Relaxed structures: Cr7MoN8

Biaxial strain was applied to Cr7MoN8 in the (001) plane. Positive strain is tensile. Indices refer to the conventional cell of the ordered crystal (Cm). On the hexagonal axes of the simpler crystal in which Cr and Mo aren't told apart, (001) is of the type {0001}. The atoms and the rest of the lattice relaxed, so that the only stress is the imposed one.

Cr7MoN8 (Cm), -0.75% biaxial strain in the (001) plane, relaxed in PBE (Quantum ESPRESSO) (doubtful):
{"group": "Cm", "cell": {"a": 9.43, "b": 5.446, "c": 5.206, "beta": 90.04}, "sites": [["Cr", "2a", 0.0079, 0, 0.9809], ["Cr", "2a", 0.4868, 0, 0.4934], ["Cr", "2a", 0.4929, 0.5, 0.4812], ["Cr", "4b", 0.2429, 0.2661, 0.9951], ["Cr", "4b", 0.2583, 0.2322, 0.495], ["Mo", "2a", 0.0089, 0.5, 0.9927], ["N", "2a", 0.1683, 0, 0.744], ["N", "2a", 0.1694, 0.5, 0.7188], ["N", "2a", 0.3296, 0, 0.2337], ["N", "2a", 0.3341, 0.5, 0.2419], ["N", "4b", 0.0843, 0.2452, 0.2536], ["N", "4b", 0.4156, 0.2552, 0.74]]}

Cr7MoN8 (Cm), +0.75% biaxial strain in the (001) plane, relaxed in PBE (Quantum ESPRESSO) (doubtful):
{"group": "Cm", "cell": {"a": 9.572, "b": 5.529, "c": 5.156, "beta": 90.07}, "sites": [["Cr", "2a", 0.0144, 0, 0.4858], ["Cr", "2a", 0.4838, 0, 0.4952], ["Cr", "2a", 0.4872, 0.5, 0.9844], ["Cr", "4b", 0.2504, 0.2739, 0.9927], ["Cr", "4b", 0.2519, 0.2244, 0.4936], ["Mo", "2a", 0.0115, 0.5, 0.9935], ["N", "2a", 0.1667, 0, 0.7524], ["N", "2a", 0.1694, 0.5, 0.7184], ["N", "2a", 0.3303, 0, 0.2329], ["N", "2a", 0.3351, 0.5, 0.2498], ["N", "4b", 0.0843, 0.2454, 0.2493], ["N", "4b", 0.4142, 0.2548, 0.7354]]}

Cr7MoN8 (Cm), +1.5% biaxial strain in the (001) plane, relaxed in PBE (Quantum ESPRESSO) (doubtful):
{"group": "Cm", "cell": {"a": 9.644, "b": 5.57, "c": 5.132, "beta": 90.07}, "sites": [["Cr", "2a", 0.0144, 0, 0.0158], ["Cr", "2a", 0.0173, 0.5, 0.5045], ["Cr", "2a", 0.484, 0.5, 0.5144], ["Cr", "4b", 0.2483, 0.2775, 0.5066], ["Cr", "4b", 0.2494, 0.2238, 0.0075], ["Mo", "2a", 0.4874, 0, 0.0062], ["N", "2a", 0.1649, 0, 0.7497], ["N", "2a", 0.1695, 0.5, 0.7677], ["N", "2a", 0.3304, 0, 0.2819], ["N", "2a", 0.3334, 0.5, 0.2468], ["N", "4b", 0.0859, 0.2453, 0.2646], ["N", "4b", 0.4158, 0.2547, 0.7509]]}

Cr7MoN8 (Cm), +1.5% biaxial strain in the (001) plane, other dimensions held, relaxed in PBE (Quantum ESPRESSO) (doubtful):
{"group": "Cm", "cell": {"a": 9.644, "b": 5.57, "c": 5.179, "beta": 90.06}, "sites": [["Cr", "2a", 0.0141, 0, 0.017], ["Cr", "2a", 0.017, 0.5, 0.5039], ["Cr", "2a", 0.4843, 0.5, 0.5155], ["Cr", "4b", 0.2482, 0.2771, 0.5062], ["Cr", "4b", 0.2495, 0.2245, 0.0072], ["Mo", "2a", 0.4877, 0, 0.0057], ["N", "2a", 0.1648, 0, 0.7516], ["N", "2a", 0.1693, 0.5, 0.7662], ["N", "2a", 0.3306, 0, 0.2804], ["N", "2a", 0.3335, 0.5, 0.2489], ["N", "4b", 0.0859, 0.2456, 0.2643], ["N", "4b", 0.4158, 0.2545, 0.7507]]}
